Crystal record: Ba2La2Mn4O11 (Cmmm)

The starting structure is Materials Project mp-1214651.

VASP relaxed the atoms and the lattice in PBE+U, with PBE PAW potentials (O, Mn_pv, Ba_sv_GW, La), a 520 eV cutoff, Gaussian smearing of 0.05 eV, U = 3.9 eV on Mn d and 3×3×6 k-points along the computed cell's own vectors. r2SCAN was run once at that geometry, with no U, from the same starting spins. The spins are collinear and spin–orbit coupling is left out, so no moment has an orbital part. An atom's moment is the part within a sphere round it, so the atoms' moments needn't add up to the cell's. In a test, such moments on V to Ni lay typically 0.2 to 0.4 μB from measured ordered moments. In a test, a search of spin orders like the one below ended with antiparallel spins for three in four known antiferromagnets, and with parallel ones for seven in eight ferromagnets.

Computing times, on virtual CPUs of a shared Intel Xeon server
Method | k-points | Work | Runs | Total CPU time
PBE+U (VASP) | 3×3×6 | 1 cell of 19 atoms, relaxed | 4 | 81 min
r2SCAN (VASP) | 3×3×6 | 1 cell of 19 atoms, fixed geometry | 1 | 49 min
A total includes any relaxation, mostly from another method's geometry, and further runs for band edges, spin states, other properties or references, whose cells and meshes can differ.

The PBE+U formation energy is against the pure elements, each relaxed by the same method but with no U on Mn. It includes the fitted corrections of Wang et al. (2021) that the Materials Project uses: −0.687 eV for each O and −1.668 eV for each Mn. In a test on known compounds, such values lay typically 0.05 eV per atom from measured enthalpies, and over 0.18 in one case of ten. It doesn't show whether the crystal is stable against other compounds.

Property | Method and value
Net spin moment of the 19-atom cell | PBE+U gives 16.00 μB, r2SCAN gives 16.00 μB
Formation energy | PBE+U gives −2.809 eV/atom
Volume | PBE+U gives 13.35 Å³ per atom

In PBE+U the state given has parallel spins, and a gap at the computed k-points. Its spins started with sizes of 5 μB on Mn. The crystal was first relaxed from a start with parallel spins, and two other patterns of signs were then tried at that geometry. The first state is the one given. The nearest other had antiparallel spins that cancel, and lay 36 meV per atom of Mn above it. An order that wasn't tried may lie lower. The relaxation kept the symmetry of the atoms and their starting spins. Any distortions of under 0.02 Å were then averaged out.

The crystal is orthorhombic, Cmmm (No. 65), with a = 8.266 Å, b = 15.720 Å, c = 3.904 Å. These and the sites are of the conventional cell, and the computed one has 19 atoms.

Element | Site | Position | Spin moment in PBE+U (μB) | Spin moment in r2SCAN (μB)
O | 4i | 0, 0.1170, 0 | −0.02 | 0.02
O | 8q | 0.2684, 0.1061, 1/2 | 0.01 | 0.05
O | 4i | 0, 0.4075, 0 | −0.03 | 0.02
O | 2d | 0, 0, 1/2 | −0.03 | 0.02
O | 4j | 0, 0.2477, 1/2 | 0.02 | 0.07
Mn | 4j | 0, 0.3801, 1/2 | 3.84 | 3.71
Mn | 4j | 0, 0.1253, 1/2 | 3.88 | 3.74
Ba | 4e | 1/4, 1/4, 0 | 0.00 | 0.00
La | 4g | 0.2317, 0, 0 | 0.02 | 0.02

The measured lattice constant c is 3.86 Å (Caignaert et al., 1999), while PBE+U gives 3.904 Å. The measured lattice constant a is 8.19 Å (Caignaert et al., 1999), while PBE+U gives 8.266 Å. The measured lattice constant b is 15.47 Å (Caignaert et al., 1999), while PBE+U gives 15.720 Å.